Relaxed structures: BaSrFe2O6

Shear strain was applied to BaSrFe2O6 between [001] and [100]. The strain is the decrease of the right angle between them, in hundredths of a radian. Only the atoms relaxed in the strained cells.

BaSrFe2O6 (P4/mmm), spin-polarized, relaxed in PBEsol (VASP):
{"group": "P4/mmm", "cell": {"a": 3.85, "c": 7.686}, "sites": [["Ba", "1a", 0, 0, 0], ["Fe", "2h", 0.5, 0.5, 0.2543], ["O", "1c", 0.5, 0.5, 0], ["O", "1d", 0.5, 0.5, 0.5], ["O", "4i", 0, 0.5, 0.2583], ["Sr", "1b", 0, 0, 0.5]]}

BaSrFe2O6 (P4/mmm), +2.25% shear strain between [001] and [100], spin-polarized, relaxed in r2SCAN (VASP):
{"group": "P2/m", "cell": {"a": 3.887, "b": 3.887, "c": 7.765, "beta": 91.29}, "sites": [["Ba", "1a", 0, 0, 0], ["Fe", "2n", 0.4985, 0.5, 0.7453], ["O", "1e", 0.5, 0.5, 0], ["O", "1h", 0.5, 0.5, 0.5], ["O", "2m", 0.4988, 0, 0.7411], ["O", "2n", 0.0003, 0.5, 0.741], ["Sr", "1c", 0, 0, 0.5]]}

BaSrFe2O6 (P4/mmm), +2.25% shear strain between [001] and [100], spin-polarized, relaxed in PBEsol (VASP):
{"group": "P2/m", "cell": {"a": 3.85, "b": 3.85, "c": 7.687, "beta": 91.29}, "sites": [["Ba", "1a", 0, 0, 0], ["Fe", "2n", 0.4986, 0.5, 0.7457], ["O", "1e", 0.5, 0.5, 0], ["O", "1h", 0.5, 0.5, 0.5], ["O", "2m", 0.4986, 0, 0.7418], ["O", "2n", 0.0002, 0.5, 0.2583], ["Sr", "1c", 0, 0, 0.5]]}

BaSrFe2O6 (P4/mmm), +4.5% shear strain between [001] and [100], spin-polarized, relaxed in r2SCAN (VASP):
{"group": "P2/m", "cell": {"a": 3.888, "b": 3.887, "c": 7.767, "beta": 92.58}, "sites": [["Ba", "1a", 0, 0, 0], ["Fe", "2n", 0.497, 0.5, 0.7453], ["O", "1e", 0.5, 0.5, 0], ["O", "1h", 0.5, 0.5, 0.5], ["O", "2m", 0.4978, 0, 0.7411], ["O", "2n", 0.0006, 0.5, 0.7409], ["Sr", "1c", 0, 0, 0.5]]}

BaSrFe2O6 (P4/mmm), +4.5% shear strain between [001] and [100], spin-polarized, relaxed in PBEsol (VASP):
{"group": "P2/m", "cell": {"a": 3.851, "b": 3.85, "c": 7.688, "beta": 92.58}, "sites": [["Ba", "1a", 0, 0, 0], ["Fe", "2n", 0.4971, 0.5, 0.7457], ["O", "1e", 0.5, 0.5, 0], ["O", "1h", 0.5, 0.5, 0.5], ["O", "2m", 0.497, 0, 0.7418], ["O", "2n", 0.0005, 0.5, 0.2584], ["Sr", "1c", 0, 0, 0.5]]}

BaSrFe2O6 (P4/mmm), +6.75% shear strain between [001] and [100], spin-polarized, relaxed in r2SCAN (VASP):
{"group": "P2/m", "cell": {"a": 3.889, "b": 3.887, "c": 7.769, "beta": 93.87}, "sites": [["Ba", "1a", 0, 0, 0], ["Fe", "2n", 0.4952, 0.5, 0.7453], ["O", "1e", 0.5, 0.5, 0], ["O", "1h", 0.5, 0.5, 0.5], ["O", "2m", 0.4967, 0, 0.7411], ["O", "2n", 0.0009, 0.5, 0.7407], ["Sr", "1c", 0, 0, 0.5]]}

BaSrFe2O6 (P4/mmm), +6.75% shear strain between [001] and [100], spin-polarized, relaxed in PBEsol (VASP):
{"group": "P2/m", "cell": {"a": 3.852, "b": 3.85, "c": 7.691, "beta": 93.87}, "sites": [["Ba", "1a", 0, 0, 0], ["Fe", "2n", 0.4955, 0.5, 0.7457], ["O", "1e", 0.5, 0.5, 0], ["O", "1h", 0.5, 0.5, 0.5], ["O", "2m", 0.4956, 0, 0.7419], ["O", "2n", 0.0007, 0.5, 0.2585], ["Sr", "1c", 0, 0, 0.5]]}
